Trigonal TaTi4S7Se3 from first principles

This crystal was derived from TaSn4S7Se3 (P3m1; itself made from SnS2 by substitution) by replacing Sn by Ti.

Method
The geometry is from r2SCAN+D3(BJ) (VASP, 450 eV cutoff) under symmetry constraints. Single-point runs followed with the hybrid HSE06+D3(BJ) (VASP).

Computing times, on virtual CPUs of a shared Intel Xeon server
Method | k-points | One run
r2SCAN+D3(BJ) (VASP) | 11×11×1 | 5.6 min on 4 CPUs
SCAN (VASP) | 11×11×1 | 25 min on 2 CPUs
MS0 (VASP) | 11×11×1 | 35 min on 2 CPUs
HSE06+D3(BJ) (VASP) | 10×10×1 | 28 min on 16 CPUs
One run is the wall time to compute the 15-atom cell from scratch, at fixed geometry with those k-points, plus any analysis of its bands, orbitals and charges, which differs between methods. HSE06+D3(BJ) (VASP) takes its exact exchange from every second k-point along each axis.

The formation energy's elemental references include the S8 molecule. HSE06+D3(BJ) tends to make a metal's bands too wide and its moments too large, so a GGA is often nearer to measurement. The density of states is a broadened average over interpolated bands, and can be 20% or more from the value at the Fermi level itself.

Structure
The crystal is trigonal (P3m1). Its primitive cell in fractional coordinates:
a, b, c = 3.431, 3.431, 29.222 Å; α, β, γ = 90°, 90°, 120°
S 0.3333 0.6667 0.0491
S 0.6667 0.3333 0.1467
S 0.6667 0.3333 0.3542
S 0.3333 0.6667 0.4498
S 0.6667 0.3333 0.5482
S 0.6667 0.3333 0.7509
S 0.6667 0.3333 0.9535
Se 0.3333 0.6667 0.2541
Se 0.3333 0.6667 0.6494
Se 0.3333 0.6667 0.8521
Ti 0 0 0.0011
Ti 0 0 0.4022
Ti 0 0 0.5944
Ti 0 0 0.7972
Ta 0 0 0.1969

Properties
Formation energy (eV/atom): r2SCAN+D3(BJ) gives −1.426
Volume per atom (Å³): r2SCAN+D3(BJ) gives 19.86
Density of states within 0.4 eV of E_F (states/eV per atom): r2SCAN+D3(BJ) gives 0.32, HSE06+D3(BJ) gives 0.22

It has no band gap in r2SCAN+D3(BJ), and the states at the Fermi level are mainly Ti d and Ta d. It has none in HSE06+D3(BJ) either.